Tetragonal CoNi2Ge from first principles

CoNi2Ge was built from RhNi2Sn (P4/mmm) by replacing Rh by Co, then replacing Sn by Ge.

How was it computed?
We optimised the atoms and lattice with plane-wave PBEsol in VASP, keeping the symmetry. We then ran v2-sregTM (VASP) on the result. For comparison we relaxed it with the machine-learned potential SevenNet-l3i5 and r2SCAN (GPAW).

Computing times, on virtual CPUs of a shared AMD EPYC server
Method | k-points | One run
PBEsol (VASP) | 10×10×10 | not given
v2-sregTM (VASP) | 10×10×10 | not given
r2SCAN (GPAW) | 10×10×10 | 9.6 min on 8 CPUs
RPA@PBEsol (VASP) | n/a | not given
SevenNet-l3i5 | n/a | under 1 s on 1 CPU
PBEsol+DMFT (w2dynamics) | 18×18×16 | not given
One run is the wall time to compute the 4-atom cell from scratch, at fixed geometry with those k-points, plus any analysis of its bands, orbitals and charges, which differs between methods. The RPA's time for a cell covers about twenty starts of its program, on the primitive cell and several k-meshes, which count as one run. DMFT's k-points and times are for primitive cells, which can have fewer atoms, and one run covers its bands and all the iterations of its loop.

The Fermi velocity is from interpolated bands, which at times puts it 10 to 20% too low. v2-sregTM is a simplified and regularised form of Tao and Mo's meta-GGA. The density of states is a broadened average over interpolated bands, and can be 20% or more from the value at the Fermi level itself. Bulk CoNi2Ge was computed with parallel spins. At its relaxed geometry under PBEsol, the lower of two antiparallel starts ends within 15 meV per magnetic atom, so the true order is left open.

Where are the atoms?
The crystal is tetragonal (P4/mmm). Its primitive cell in fractional coordinates:
a, b, c = 3.481, 3.481, 3.6 Å; α, β, γ = 90°, 90°, 90°
Ni 0 0.5 0.5
Ni 0.5 0 0.5
Co 0 0 0
Ge 0.5 0.5 0

What is known of its stability?
At 0 K, SevenNet-l3i5 finds no imaginary vibration in a supercell of 32 atoms. The RPA's numerical error is about 5 meV per atom in a crystal with a clear gap and 15 in one without (40 in a magnetic metal), or at times three times that, so it doesn't resolve smaller differences. Its formation energies count from magnetic elements whose own energies can be 0.1 to 0.2 eV per atom off. In RPA@PBEsol (VASP), at the PBEsol geometry and so with some strain energy, this crystal's formation energy from the elements is −0.150 eV/atom.

What does the calculation predict?
Property | PBEsol | SevenNet-l3i5 | v2-sregTM | r2SCAN
Formation energy (eV/atom) | −0.249 | −0.229 | n/a | n/a
Spin moment per atom (μB) | 0.25 | n/a | 0.29 | 0.31
Volume per atom (Å³) | 10.91 | 11.31 | n/a | 11.07
Bulk modulus (GPa) | n/a | 193 | n/a | n/a
Density of states at E_F (states/eV per atom) | 0.93 | n/a | 0.46 | 0.45
Mean Fermi velocity (10⁵ m/s) | 1.6 | n/a | 2.0 | 2.2

It has no band gap in PBEsol, and the states at the Fermi level are mainly Co d and Ni d. Dynamical mean-field theory (PBEsol+DMFT in w2dynamics; U = 7.3 eV and J = 0.88 eV on Co d; U = 8.5 eV and J = 0.93 eV on Ni d) describes the paramagnet at 600 K. Such results depend on U and J. The paramagnet is a Fermi liquid. It has a mass enhancement of 1.7 and no large unscreened d moment.